Computed properties of MoVIr2 (P4/mmm)

This crystal was derived from NbVIr2 (P4/mmm) by replacing Nb by Mo.

We optimised the atoms and lattice with plane-wave r2SCAN in our DFT code, keeping the symmetry. For comparison we relaxed it with PBEsol (our DFT code).

Computing times, on virtual CPUs of a shared AMD EPYC server
Method | k-points | One run
r2SCAN (our DFT code) | 14×14×5 | 33 s on 1 CPU
PBEsol (our DFT code) | 14×14×5 | 24 s on 1 CPU
SCAN (VASP) | 14×14×5 | not given
TM (VASP) | 14×14×5 | not given
HSE06 (our DFT code) | 11×11×4 | 51 s on 2 CPUs
RPA@r2SCAN (VASP) | n/a | not given
One run is the wall time to compute the 4-atom cell from scratch, at fixed geometry with those k-points, plus any analysis of its bands, orbitals and charges, which differs between methods. The RPA's time for a cell covers about twenty starts of its program, on the primitive cell and several k-meshes, which count as one run.

The plasma energy is the unscreened one, from the bands' slopes on the Fermi surface, which was sampled on a fine grid of its own, and not on the k-mesh. It is not the plasmon's energy, which is shifted by transitions between bands. Among metals that have been measured, Drude fits to optical data mostly come within 10% of such values for simple and noble metals. They are up to about 40% lower for transition metals and their compounds, and lower still for strongly correlated ones. The mean over directions is a root mean square. Spin-orbit coupling can matter with Ir: in tests on metals with 5d elements, it lowered the plasma energy by 5% typically and 17% at most. The product ρλ of resistivity and mean free path follows from the Fermi surface alone, which was sampled on a fine grid of its own, and not on the k-mesh. It assumes one mean free path λ for all electrons, and gives neither ρ nor λ by itself. The smaller it is, the less resistivity a thin film's or wire's surfaces add. As a guide to real films it is rough: among metals that have been measured, fits to resistivity against thickness match it for some, and are larger for most, at times tenfold. The mean over directions is a harmonic one, and can be far from the value in any one direction: here the values in the basal plane and along c differ by a factor of up to 1.6. Spin-orbit coupling can matter with Ir: in tests on W and Pt, it raised ρλ by 10 to 25%.

The crystal is tetragonal (P4/mmm). Its primitive cell in JSON:
{"lattice_angstrom": [[2.7412, 0.0, 0.0], [0.0, 2.7412, 0.0], [0.0, 0.0, 7.558]], "species": ["V", "Mo", "Ir", "Ir"], "fractional": [[0.0, 0.0, 0.5], [0.0, 0.0, 0.0], [0.5, 0.5, 0.259], [0.5, 0.5, 0.741]]}

Formation energy (eV/atom): r2SCAN gives −0.430, PBEsol gives −0.398
Volume per atom (Å³): r2SCAN gives 14.20, PBEsol gives 14.00
Drude plasma energy (mean over directions), in eV: r2SCAN gives 7.28, PBEsol gives 7.24
Resistivity times mean free path, ρλ (mean over directions), in 10⁻¹⁶ Ω m²: r2SCAN gives 6.04, PBEsol gives 5.85

It has no band gap in r2SCAN, and the states at the Fermi level are mainly V d, Ir d and Mo d. It has none in HSE06 either.

At 0 K, PBEsol finds no imaginary vibration in a supercell of 200 atoms. The RPA's numerical error is about 5 meV per atom in a crystal with a clear gap and 15 in one without, or at times three times that, so it doesn't resolve smaller differences. In RPA@r2SCAN (VASP), at the r2SCAN geometry, this crystal's formation energy from the elements is −0.419 eV/atom.